Relaxed structures: PuNi2

In PuNi2, every Pu atom was replaced by Ca, Sc, La or Lu. Each began in the structure of PuNi2, and the atoms and the lattice relaxed within its symmetry.

PuNi2 (Fd-3m), spin-polarized, relaxed in optPBE-vdW (VASP):
{"group": "Fd-3m", "origin": 2, "cell": {"a": 7.15}, "sites": [["Ni", "16d", 0, 0, 0.5], ["Pu", "8a", 0.125, 0.125, 0.125]]}

PuNi2 (Fd-3m), spin-polarized, relaxed in AM05 (VASP) (doubtful):
{"group": "Fd-3m", "origin": 2, "cell": {"a": 6.768}, "sites": [["Ni", "16d", 0, 0, 0.5], ["Pu", "8a", 0.125, 0.125, 0.125]]}

PuNi2 (Fd-3m), spin-polarized, relaxed in HSEsol (our DFT code):
{"group": "Fd-3m", "origin": 2, "cell": {"a": 7.059}, "sites": [["Ni", "16d", 0, 0, 0.5], ["Pu", "8a", 0.125, 0.125, 0.125]]}

PuNi2 (Fd-3m), spin-polarized, relaxed in HSE06 (our DFT code) (doubtful):
{"group": "Fd-3m", "origin": 2, "cell": {"a": 7.183}, "sites": [["Ni", "16d", 0, 0, 0.5], ["Pu", "8a", 0.125, 0.125, 0.125]]}

CaNi2 (Fd-3m), relaxed in optPBE-vdW (VASP):
{"group": "Fd-3m", "origin": 2, "cell": {"a": 7.21}, "sites": [["Ca", "8a", 0.125, 0.125, 0.125], ["Ni", "16d", 0, 0, 0.5]]}

CaNi2 (Fd-3m), relaxed in AM05 (VASP):
{"group": "Fd-3m", "origin": 2, "cell": {"a": 7.08}, "sites": [["Ca", "8a", 0.125, 0.125, 0.125], ["Ni", "16d", 0, 0, 0.5]]}

CaNi2 (Fd-3m), relaxed in HSEsol (our DFT code):
{"group": "Fd-3m", "origin": 2, "cell": {"a": 7.052}, "sites": [["Ca", "8a", 0.125, 0.125, 0.125], ["Ni", "16d", 0, 0, 0.5]]}

ScNi2 (Fd-3m), relaxed in optPBE-vdW (VASP):
{"group": "Fd-3m", "origin": 2, "cell": {"a": 6.924}, "sites": [["Ni", "16d", 0, 0, 0.5], ["Sc", "8a", 0.125, 0.125, 0.125]]}

ScNi2 (Fd-3m), relaxed in AM05 (VASP):
{"group": "Fd-3m", "origin": 2, "cell": {"a": 6.814}, "sites": [["Ni", "16d", 0, 0, 0.5], ["Sc", "8a", 0.125, 0.125, 0.125]]}

ScNi2 (Fd-3m), relaxed in HSEsol (our DFT code):
{"group": "Fd-3m", "origin": 2, "cell": {"a": 6.788}, "sites": [["Ni", "16d", 0, 0, 0.5], ["Sc", "8a", 0.125, 0.125, 0.125]]}

LaNi2 (Fd-3m), relaxed in optPBE-vdW (VASP):
{"group": "Fd-3m", "origin": 2, "cell": {"a": 7.412}, "sites": [["La", "8a", 0.125, 0.125, 0.125], ["Ni", "16d", 0, 0, 0.5]]}

LaNi2 (Fd-3m), relaxed in AM05 (VASP):
{"group": "Fd-3m", "origin": 2, "cell": {"a": 7.229}, "sites": [["La", "8a", 0.125, 0.125, 0.125], ["Ni", "16d", 0, 0, 0.5]]}

LaNi2 (Fd-3m), relaxed in HSEsol (our DFT code):
{"group": "Fd-3m", "origin": 2, "cell": {"a": 7.227}, "sites": [["La", "8a", 0.125, 0.125, 0.125], ["Ni", "16d", 0, 0, 0.5]]}

LuNi2 (Fd-3m), relaxed in optPBE-vdW (VASP):
{"group": "Fd-3m", "origin": 2, "cell": {"a": 7.097}, "sites": [["Lu", "8a", 0.125, 0.125, 0.125], ["Ni", "16d", 0, 0, 0.5]]}

LuNi2 (Fd-3m), relaxed in AM05 (VASP):
{"group": "Fd-3m", "origin": 2, "cell": {"a": 6.969}, "sites": [["Lu", "8a", 0.125, 0.125, 0.125], ["Ni", "16d", 0, 0, 0.5]]}

LuNi2 (Fd-3m), relaxed in HSEsol (our DFT code):
{"group": "Fd-3m", "origin": 2, "cell": {"a": 6.957}, "sites": [["Lu", "8a", 0.125, 0.125, 0.125], ["Ni", "16d", 0, 0, 0.5]]}

LuNi2 (Fd-3m), relaxed in HSE06 (our DFT code):
{"group": "Fd-3m", "origin": 2, "cell": {"a": 7.045}, "sites": [["Lu", "8a", 0.125, 0.125, 0.125], ["Ni", "16d", 0, 0, 0.5]]}

LuNi2 (Fd-3m), held on the lattice of PuNi2, spin-polarized, relaxed in PBEsol (our DFT code):
{"group": "Fd-3m", "origin": 2, "cell": {"a": 6.986}, "sites": [["Lu", "8a", 0.125, 0.125, 0.125], ["Ni", "16d", 0, 0, 0.5]]}

LuNi2 (Fd-3m), held on the lattice of PuNi2, spin-polarized, relaxed in optPBE-vdW (VASP):
{"group": "Fd-3m", "origin": 2, "cell": {"a": 7.15}, "sites": [["Lu", "8a", 0.125, 0.125, 0.125], ["Ni", "16d", 0, 0, 0.5]]}

LuNi2 (Fd-3m), held on the lattice of PuNi2, spin-polarized, relaxed in AM05 (VASP) (doubtful: a control may not isolate what it is meant to, or may not be quite as described):
{"group": "Fd-3m", "origin": 2, "cell": {"a": 6.768}, "sites": [["Lu", "8a", 0.125, 0.125, 0.125], ["Ni", "16d", 0, 0, 0.5]]}

LuNi2 (Fd-3m), held on the lattice of PuNi2, spin-polarized, relaxed in r2SCAN (our DFT code):
{"group": "Fd-3m", "origin": 2, "cell": {"a": 7.09}, "sites": [["Lu", "8a", 0.125, 0.125, 0.125], ["Ni", "16d", 0, 0, 0.5]]}
